Relaxed structures: SbN9

Hydrostatic pressure was applied to SbN9. The atoms and the lattice relaxed at each pressure.

SbN9 (R-3), relaxed in HSE06+D3 (VASP):
{"group": "R-3", "cell": {"a": 7.2, "c": 20.158}, "sites": [["N", "18f", 0.0058, 0.2448, 0.1266], ["N", "18f", 0.0115, 0.4918, 0.7515], ["N", "18f", 0.0561, 0.2705, 0.6209], ["Sb", "6c", 0, 0, 0.1882]]}

SbN9 (R-3), relaxed in rev-vdW-DF2 (VASP):
{"group": "R-3", "cell": {"a": 7.071, "c": 19.722}, "sites": [["N", "18f", 0.0048, 0.7543, 0.1261], ["N", "18f", 0.0073, 0.5148, 0.7507], ["N", "18f", 0.0435, 0.7751, 0.6222], ["Sb", "6c", 0, 0, 0.1933]]}

SbN9 (R-3), relaxed in r2SCAN+D3(BJ) (VASP):
{"group": "R-3", "cell": {"a": 7.123, "c": 19.149}, "sites": [["N", "18f", 0.0068, 0.7595, 0.1261], ["N", "18f", 0.007, 0.5122, 0.7505], ["N", "18f", 0.0413, 0.7774, 0.6228], ["Sb", "6c", 0, 0, 0.1932]]}

SbN9 (R-3), relaxed in LDA (Quantum ESPRESSO):
{"group": "R-3", "cell": {"a": 6.874, "c": 18.962}, "sites": [["N", "18f", 0.0033, 0.2515, 0.1256], ["N", "18f", 0.0036, 0.4921, 0.7498], ["N", "18f", 0.0345, 0.2633, 0.6235], ["Sb", "6c", 0, 0, 0.1968]]}

SbN9 (R-3), at 0.5 GPa, relaxed in HSE06+D3 (VASP):
{"group": "R-3", "cell": {"a": 7.148, "c": 19.729}, "sites": [["N", "18f", 0.0061, 0.246, 0.1263], ["N", "18f", 0.0094, 0.4924, 0.7509], ["N", "18f", 0.0509, 0.2678, 0.622], ["Sb", "6c", 0, 0, 0.1899]]}

SbN9 (R-3), at 0.5 GPa, relaxed in rev-vdW-DF2 (VASP):
{"group": "R-3", "cell": {"a": 7.034, "c": 19.399}, "sites": [["N", "18f", 0.0048, 0.7536, 0.1259], ["N", "18f", 0.0059, 0.5132, 0.7502], ["N", "18f", 0.0402, 0.7737, 0.623], ["Sb", "6c", 0, 0, 0.1948]]}

SbN9 (R-3), at 0.5 GPa, relaxed in r2SCAN+D3(BJ) (VASP):
{"group": "R-3", "cell": {"a": 7.088, "c": 18.886}, "sites": [["N", "18f", 0.0058, 0.5111, 0.75], ["N", "18f", 0.0066, 0.7587, 0.1259], ["N", "18f", 0.0388, 0.7766, 0.6236], ["Sb", "6c", 0, 0, 0.1945]]}

SbN9 (R-3), at 1 GPa, relaxed in HSE06+D3 (VASP) (doubtful: two programs disagree under rev-vdW-DF2):
{"group": "R-3", "cell": {"a": 7.107, "c": 19.377}, "sites": [["N", "18f", 0.0063, 0.7594, 0.1261], ["N", "18f", 0.0079, 0.515, 0.7503], ["N", "18f", 0.0471, 0.7813, 0.6228], ["Sb", "6c", 0, 0, 0.1914]]}

SbN9 (R-3), at 1 GPa, relaxed in rev-vdW-DF2 (VASP) (doubtful: two programs disagree under rev-vdW-DF2):
{"group": "R-3", "cell": {"a": 7.0, "c": 19.18}, "sites": [["N", "18f", 0.0048, 0.2519, 0.1258], ["N", "18f", 0.0048, 0.4928, 0.7499], ["N", "18f", 0.0378, 0.2653, 0.6236], ["Sb", "6c", 0, 0, 0.196]]}

SbN9 (R-3), at 1 GPa, relaxed in r2SCAN+D3(BJ) (VASP) (doubtful: two programs disagree under rev-vdW-DF2):
{"group": "R-3", "cell": {"a": 7.056, "c": 18.686}, "sites": [["N", "18f", 0.0048, 0.5101, 0.7497], ["N", "18f", 0.0064, 0.758, 0.1258], ["N", "18f", 0.0367, 0.7757, 0.6241], ["Sb", "6c", 0, 0, 0.1956]]}

SbN9 (R-3), at 2 GPa, relaxed in HSE06+D3 (VASP):
{"group": "R-3", "cell": {"a": 7.044, "c": 18.869}, "sites": [["N", "18f", 0.0056, 0.4935, 0.7497], ["N", "18f", 0.0063, 0.248, 0.1258], ["N", "18f", 0.0411, 0.2626, 0.6239], ["Sb", "6c", 0, 0, 0.1938]]}

SbN9 (R-3), at 2 GPa, relaxed in rev-vdW-DF2 (VASP):
{"group": "R-3", "cell": {"a": 6.945, "c": 18.799}, "sites": [["N", "18f", 0.0032, 0.493, 0.7494], ["N", "18f", 0.0046, 0.2528, 0.1257], ["N", "18f", 0.0339, 0.263, 0.6246], ["Sb", "6c", 0, 0, 0.1982]]}

SbN9 (R-3), at 2 GPa, relaxed in r2SCAN+D3(BJ) (VASP):
{"group": "R-3", "cell": {"a": 6.999, "c": 18.387}, "sites": [["N", "18f", 0.0034, 0.4947, 0.7492], ["N", "18f", 0.0061, 0.2493, 0.1257], ["N", "18f", 0.0335, 0.2592, 0.625], ["Sb", "6c", 0, 0, 0.1974]]}

SbN9 (R-3), at 2 GPa, relaxed in LDA (Quantum ESPRESSO):
{"group": "R-3", "cell": {"a": 6.794, "c": 18.243}, "sites": [["N", "18f", 0.0011, 0.4925, 0.7487], ["N", "18f", 0.0031, 0.2526, 0.1254], ["N", "18f", 0.0284, 0.2596, 0.6255], ["Sb", "6c", 0, 0, 0.201]]}
